Relaxed structures: MnNi2Cu

A uniaxial stress strained MnNi2Cu along [100]. Positive strain is tensile. Indices refer to the conventional cell of the ordered crystal (Cmmm). On the tetragonal axes of the simpler crystal in which Mn and Cu aren't told apart, [100] is of the type <100>. The atoms and the rest of the lattice relaxed, so that the only stress is the imposed one.

MnNi2Cu (Cmmm), -0.5% uniaxial strain along [100], spin-polarized, relaxed in LDA (VASP):
{"group": "Cmmm", "cell": {"a": 4.953, "b": 6.935, "c": 2.449}, "sites": [["Cu", "2d", 0, 0, 0.5], ["Mn", "2c", 0, 0.5, 0.5], ["Ni", "4e", 0.25, 0.25, 0]]}

MnNi2Cu (Cmmm), +0.5% uniaxial strain along [100], spin-polarized, relaxed in LDA (VASP):
{"group": "Cmmm", "cell": {"a": 5.003, "b": 6.883, "c": 2.453}, "sites": [["Cu", "2d", 0, 0, 0.5], ["Mn", "2c", 0, 0.5, 0.5], ["Ni", "4e", 0.25, 0.25, 0]]}

MnNi2Cu (Cmmm), +1% uniaxial strain along [100], spin-polarized, relaxed in LDA (VASP):
{"group": "Cmmm", "cell": {"a": 5.028, "b": 6.857, "c": 2.454}, "sites": [["Cu", "2d", 0, 0, 0.5], ["Mn", "2c", 0, 0.5, 0.5], ["Ni", "4e", 0.25, 0.25, 0]]}

MnNi2Cu (Cmmm), +1% uniaxial strain along [100], other dimensions held, spin-polarized, relaxed in LDA (VASP):
{"group": "Cmmm", "cell": {"a": 5.028, "b": 6.909, "c": 2.451}, "sites": [["Cu", "2d", 0, 0, 0.5], ["Mn", "2c", 0, 0.5, 0.5], ["Ni", "4e", 0.25, 0.25, 0]]}
